Relaxed structures: MgHg4S5

A uniaxial stress strained MgHg4S5 along [1-100]. Positive strain is tensile. Indices refer to the conventional cell of the ordered crystal (P3m1). The atoms and the rest of the lattice relaxed, so that the only stress is the imposed one.

MgHg4S5 (P3m1), relaxed in r2SCAN (VASP):
{"group": "P3m1", "cell": {"a": 4.166, "c": 33.874}, "sites": [["Hg", "1a", 0, 0, 0.1924], ["Hg", "1a", 0, 0, 0.3965], ["Hg", "1a", 0, 0, 0.6004], ["Hg", "1a", 0, 0, 0.8043], ["Hg", "1b", "1/3", "2/3", 0.2947], ["Hg", "1b", "1/3", "2/3", 0.4984], ["Hg", "1b", "1/3", "2/3", 0.7023], ["Hg", "1b", "1/3", "2/3", 0.9061], ["Mg", "1a", 0, 0, 0.0046], ["Mg", "1b", "1/3", "2/3", 0.0967], ["S", "1a", 0, 0, 0.1162], ["S", "1a", 0, 0, 0.3204], ["S", "1a", 0, 0, 0.5243], ["S", "1a", 0, 0, 0.7282], ["S", "1a", 0, 0, 0.932], ["S", "1b", "1/3", "2/3", 0.0245], ["S", "1b", "1/3", "2/3", 0.2186], ["S", "1b", "1/3", "2/3", 0.4223], ["S", "1b", "1/3", "2/3", 0.6263], ["S", "1b", "1/3", "2/3", 0.8301]]}

MgHg4S5 (P3m1), relaxed in PBEsol (VASP):
{"group": "P3m1", "cell": {"a": 4.142, "c": 33.574}, "sites": [["Hg", "1a", 0, 0, 0.193], ["Hg", "1a", 0, 0, 0.3969], ["Hg", "1a", 0, 0, 0.6004], ["Hg", "1a", 0, 0, 0.804], ["Hg", "1b", "1/3", "2/3", 0.2952], ["Hg", "1b", "1/3", "2/3", 0.4986], ["Hg", "1b", "1/3", "2/3", 0.7022], ["Hg", "1b", "1/3", "2/3", 0.9056], ["Mg", "1a", 0, 0, 0.0044], ["Mg", "1b", "1/3", "2/3", 0.0972], ["S", "1a", 0, 0, 0.1168], ["S", "1a", 0, 0, 0.3208], ["S", "1a", 0, 0, 0.5243], ["S", "1a", 0, 0, 0.7278], ["S", "1a", 0, 0, 0.9309], ["S", "1b", "1/3", "2/3", 0.0243], ["S", "1b", "1/3", "2/3", 0.219], ["S", "1b", "1/3", "2/3", 0.4226], ["S", "1b", "1/3", "2/3", 0.6261], ["S", "1b", "1/3", "2/3", 0.8294]]}

MgHg4S5 (P3m1), -1% uniaxial strain along [1-100], relaxed in r2SCAN (VASP):
{"group": "Cm", "cell": {"a": 7.144, "b": 4.187, "c": 33.952, "beta": 90.0}, "sites": [["Hg", "2a", 0.3335, 0, 0.2978], ["Hg", "2a", 0.3336, 0, 0.5017], ["Hg", "2a", 0.3336, 0, 0.7054], ["Hg", "2a", 0.3337, 0, 0.0942], ["Hg", "2a", 0.4997, 0.5, 0.6036], ["Hg", "2a", 0.4998, 0.5, 0.1959], ["Hg", "2a", 0.4998, 0.5, 0.3998], ["Hg", "2a", 0.5, 0.5, 0.8077], ["Mg", "2a", 0.3331, 0, 0.9034], ["Mg", "2a", 0.4999, 0.5, 0.9955], ["S", "2a", 0.3352, 0, 0.9754], ["S", "2a", 0.3358, 0, 0.5775], ["S", "2a", 0.3358, 0, 0.1698], ["S", "2a", 0.3358, 0, 0.3736], ["S", "2a", 0.336, 0, 0.7812], ["S", "2a", 0.4975, 0.5, 0.2717], ["S", "2a", 0.4975, 0.5, 0.4755], ["S", "2a", 0.4975, 0.5, 0.6794], ["S", "2a", 0.4977, 0.5, 0.0679], ["S", "2a", 0.4978, 0.5, 0.8837]]}

MgHg4S5 (P3m1), -1% uniaxial strain along [1-100], relaxed in PBEsol (VASP):
{"group": "Cm", "cell": {"a": 7.102, "b": 4.164, "c": 33.647, "beta": 90.0}, "sites": [["Hg", "2a", 0.0001, 0, 0.3998], ["Hg", "2a", 0.0002, 0, 0.1962], ["Hg", "2a", 0.3332, 0, 0.298], ["Hg", "2a", 0.3334, 0, 0.5015], ["Hg", "2a", 0.3334, 0, 0.0945], ["Hg", "2a", 0.3335, 0, 0.7049], ["Hg", "2a", 0.4998, 0.5, 0.6033], ["Hg", "2a", 0.4999, 0.5, 0.807], ["Mg", "2a", 0.3332, 0, 0.9029], ["Mg", "2a", 0.4999, 0.5, 0.9958], ["S", "2a", 0.3354, 0, 0.9756], ["S", "2a", 0.3358, 0, 0.5773], ["S", "2a", 0.3359, 0, 0.7808], ["S", "2a", 0.336, 0, 0.3738], ["S", "2a", 0.336, 0, 0.1705], ["S", "2a", 0.4973, 0.5, 0.2721], ["S", "2a", 0.4974, 0.5, 0.4755], ["S", "2a", 0.4975, 0.5, 0.6791], ["S", "2a", 0.4975, 0.5, 0.069], ["S", "2a", 0.4977, 0.5, 0.8831]]}

MgHg4S5 (P3m1), -2% uniaxial strain along [1-100], relaxed in r2SCAN (VASP):
{"group": "Cm", "cell": {"a": 7.071, "b": 4.209, "c": 34.022, "beta": 90.01}, "sites": [["Hg", "2a", 0.0001, 0, 0.8078], ["Hg", "2a", 0.3335, 0, 0.298], ["Hg", "2a", 0.3338, 0, 0.5018], ["Hg", "2a", 0.334, 0, 0.7055], ["Hg", "2a", 0.3341, 0, 0.0943], ["Hg", "2a", 0.4993, 0.5, 0.1961], ["Hg", "2a", 0.4997, 0.5, 0.6037], ["Hg", "2a", 0.4997, 0.5, 0.3999], ["Mg", "2a", 0.333, 0, 0.9034], ["Mg", "2a", 0.4998, 0.5, 0.9956], ["S", "2a", 0.3371, 0, 0.9752], ["S", "2a", 0.3382, 0, 0.1697], ["S", "2a", 0.3385, 0, 0.3735], ["S", "2a", 0.3386, 0, 0.5774], ["S", "2a", 0.3389, 0, 0.7811], ["S", "2a", 0.4947, 0.5, 0.2716], ["S", "2a", 0.4949, 0.5, 0.4754], ["S", "2a", 0.495, 0.5, 0.0677], ["S", "2a", 0.4951, 0.5, 0.6792], ["S", "2a", 0.4956, 0.5, 0.8835]]}

MgHg4S5 (P3m1), -2% uniaxial strain along [1-100], relaxed in PBEsol (VASP):
{"group": "Cm", "cell": {"a": 7.03, "b": 4.185, "c": 33.724, "beta": 90.01}, "sites": [["Hg", "2a", 0.0001, 0, 0.3999], ["Hg", "2a", 0.0002, 0, 0.8071], ["Hg", "2a", 0.3331, 0, 0.2981], ["Hg", "2a", 0.3334, 0, 0.0947], ["Hg", "2a", 0.3335, 0, 0.5017], ["Hg", "2a", 0.3339, 0, 0.705], ["Hg", "2a", 0.4998, 0.5, 0.6034], ["Hg", "2a", 0.5, 0.5, 0.1963], ["Mg", "2a", 0.3329, 0, 0.9029], ["Mg", "2a", 0.4999, 0.5, 0.9959], ["S", "2a", 0.3374, 0, 0.9754], ["S", "2a", 0.3385, 0, 0.1704], ["S", "2a", 0.3385, 0, 0.5772], ["S", "2a", 0.3387, 0, 0.3737], ["S", "2a", 0.3389, 0, 0.7807], ["S", "2a", 0.4945, 0.5, 0.2719], ["S", "2a", 0.4947, 0.5, 0.0689], ["S", "2a", 0.4948, 0.5, 0.4754], ["S", "2a", 0.4951, 0.5, 0.6789], ["S", "2a", 0.4953, 0.5, 0.8829]]}

MgHg4S5 (P3m1), -3% uniaxial strain along [1-100], relaxed in r2SCAN (VASP):
{"group": "Cm", "cell": {"a": 6.999, "b": 4.231, "c": 34.091, "beta": 90.02}, "sites": [["Hg", "2a", 0.0004, 0, 0.8079], ["Hg", "2a", 0.3333, 0, 0.2982], ["Hg", "2a", 0.3337, 0, 0.502], ["Hg", "2a", 0.334, 0, 0.7057], ["Hg", "2a", 0.3343, 0, 0.0945], ["Hg", "2a", 0.4991, 0.5, 0.1962], ["Hg", "2a", 0.4997, 0.5, 0.4001], ["Hg", "2a", 0.4998, 0.5, 0.6038], ["Mg", "2a", 0.3328, 0, 0.9035], ["Mg", "2a", 0.4998, 0.5, 0.9957], ["S", "2a", 0.3393, 0, 0.9751], ["S", "2a", 0.3408, 0, 0.1696], ["S", "2a", 0.3414, 0, 0.3734], ["S", "2a", 0.3415, 0, 0.5772], ["S", "2a", 0.3421, 0, 0.781], ["S", "2a", 0.4916, 0.5, 0.2714], ["S", "2a", 0.4919, 0.5, 0.4753], ["S", "2a", 0.4922, 0.5, 0.0676], ["S", "2a", 0.4922, 0.5, 0.6791], ["S", "2a", 0.4931, 0.5, 0.8834]]}

MgHg4S5 (P3m1), -3% uniaxial strain along [1-100], relaxed in PBEsol (VASP):
{"group": "Cm", "cell": {"a": 6.958, "b": 4.206, "c": 33.796, "beta": 90.02}, "sites": [["Hg", "2a", 0, 0, 0.6035], ["Hg", "2a", 0.0003, 0, 0.4001], ["Hg", "2a", 0.0007, 0, 0.8072], ["Hg", "2a", 0.3328, 0, 0.2983], ["Hg", "2a", 0.3333, 0, 0.5018], ["Hg", "2a", 0.3334, 0, 0.0949], ["Hg", "2a", 0.3339, 0, 0.7052], ["Hg", "2a", 0.4999, 0.5, 0.1965], ["Mg", "2a", 0.0001, 0, 0.996], ["Mg", "2a", 0.3326, 0, 0.903], ["S", "2a", 0.3399, 0, 0.9753], ["S", "2a", 0.3411, 0, 0.1702], ["S", "2a", 0.3415, 0, 0.577], ["S", "2a", 0.3416, 0, 0.3735], ["S", "2a", 0.3421, 0, 0.7805], ["S", "2a", 0.4915, 0.5, 0.2718], ["S", "2a", 0.4918, 0.5, 0.4753], ["S", "2a", 0.4919, 0.5, 0.0687], ["S", "2a", 0.4923, 0.5, 0.6788], ["S", "2a", 0.4926, 0.5, 0.8827]]}

MgHg4S5 (P3m1), -3% uniaxial strain along [1-100], other dimensions held, relaxed in r2SCAN (VASP):
{"group": "Cm", "cell": {"a": 6.999, "b": 4.166, "c": 33.872, "beta": 90.0}, "sites": [["Hg", "2a", 0.0003, 0, 0.1918], ["Hg", "2a", 0.3332, 0, 0.7018], ["Hg", "2a", 0.3336, 0, 0.4979], ["Hg", "2a", 0.3338, 0, 0.2941], ["Hg", "2a", 0.334, 0, 0.9056], ["Hg", "2a", 0.4993, 0.5, 0.8038], ["Hg", "2a", 0.4998, 0.5, 0.396], ["Hg", "2a", 0.4998, 0.5, 0.5999], ["Mg", "2a", 0, 0, 0.0045], ["Mg", "2a", 0.333, 0, 0.0965], ["S", "2a", 0.3376, 0, 0.0249], ["S", "2a", 0.3384, 0, 0.8306], ["S", "2a", 0.3388, 0, 0.6268], ["S", "2a", 0.3389, 0, 0.4228], ["S", "2a", 0.3393, 0, 0.2189], ["S", "2a", 0.4942, 0.5, 0.7287], ["S", "2a", 0.4945, 0.5, 0.5248], ["S", "2a", 0.4948, 0.5, 0.3209], ["S", "2a", 0.4948, 0.5, 0.9327], ["S", "2a", 0.4953, 0.5, 0.1165]]}

MgHg4S5 (P3m1), -3% uniaxial strain along [1-100], other dimensions held, relaxed in PBEsol (VASP):
{"group": "Cm", "cell": {"a": 6.958, "b": 4.142, "c": 33.573, "beta": 90.0}, "sites": [["Hg", "2a", 0.0002, 0, 0.8036], ["Hg", "2a", 0.0003, 0, 0.5998], ["Hg", "2a", 0.0004, 0, 0.1924], ["Hg", "2a", 0.3326, 0, 0.7017], ["Hg", "2a", 0.3331, 0, 0.9053], ["Hg", "2a", 0.3333, 0, 0.498], ["Hg", "2a", 0.3338, 0, 0.2945], ["Hg", "2a", 0.4999, 0.5, 0.3962], ["Mg", "2a", 0.0003, 0, 0.0043], ["Mg", "2a", 0.3328, 0, 0.097], ["S", "2a", 0.3381, 0, 0.0247], ["S", "2a", 0.3388, 0, 0.8301], ["S", "2a", 0.3388, 0, 0.4229], ["S", "2a", 0.339, 0, 0.6266], ["S", "2a", 0.3393, 0, 0.2193], ["S", "2a", 0.4939, 0.5, 0.7284], ["S", "2a", 0.4944, 0.5, 0.9317], ["S", "2a", 0.4945, 0.5, 0.5248], ["S", "2a", 0.4948, 0.5, 0.3211], ["S", "2a", 0.495, 0.5, 0.117]]}
